Hf3Bi (Pm-3n)

This crystal was built from Nb3Bi (Pm-3n) by replacing Nb by Hf.

Method
r2SCAN: meta-GGA DFT (VASP), gave the structure
HSE06: hybrid DFT (VASP), at the r2SCAN geometry
PBEsol: plane-wave DFT (VASP), relaxed for itself
PET-OMAD-S: machine-learned potential, relaxed for itself

Computing times, on virtual CPUs of a shared Intel Xeon server
Method | k-points | One run
r2SCAN (VASP) | 7×7×7 | 2.1 min on 1 CPU
PBEsol (VASP) | 7×7×7 | 60 s on 1 CPU
r2SCAN+rVV10 (VASP) | 7×7×7 | 2 min on 2 CPUs
SCAN+rVV10 (VASP) | 7×7×7 | 3.5 min on 1 CPU
HSE06 (VASP) | 6×6×6 | 9.3 min on 16 CPUs
PET-OMAD-S | n/a | under 1 s on 1 CPU
One run is the wall time to compute the 8-atom cell from scratch, at fixed geometry with those k-points, plus any analysis of its bands, orbitals and charges, which differs between methods. HSE06 (VASP) takes its exact exchange from every second k-point along each axis.

HSE06 tends to make a metal's bands too wide and its moments too large, so a GGA is often nearer to measurement. The density of states is a broadened average over interpolated bands, and can be 20% or more from the value at the Fermi level itself.

Structure
The crystal is cubic (Pm-3n). Its primitive cell in extended XYZ format, in Å:
8
Lattice="5.625 0 0 0 5.625 0 0 0 5.625" pbc="T T T"
Hf 1.406 0 2.813
Hf 4.219 0 2.813
Hf 2.813 4.219 0
Hf 2.813 1.406 0
Hf 0 2.813 4.219
Hf 0 2.813 1.406
Bi 0 0 0
Bi 2.813 2.813 2.813

Properties
Property | r2SCAN | HSE06 | PBEsol | PET-OMAD-S
Formation energy (eV/atom) | −0.049 | n/a | −0.085 | −0.115
Volume per atom (Å³) | 22.25 | n/a | 21.73 | 21.72
Bulk modulus (GPa) | n/a | n/a | n/a | 108
Density of states at E_F (states/eV per atom) | 1.17 | 0.93 | 1.24 | n/a
Highest phonon at Γ (cm⁻¹) | n/a | n/a | 194 | 193

It has no band gap in r2SCAN, and the states at the Fermi level are mainly Hf d. It has none in HSE06 either.

Stability
At 0 K, PBEsol finds almost no stiffness against one strain, though local-orbital WC in the program SIESTA finds no imaginary vibration at the zone centre.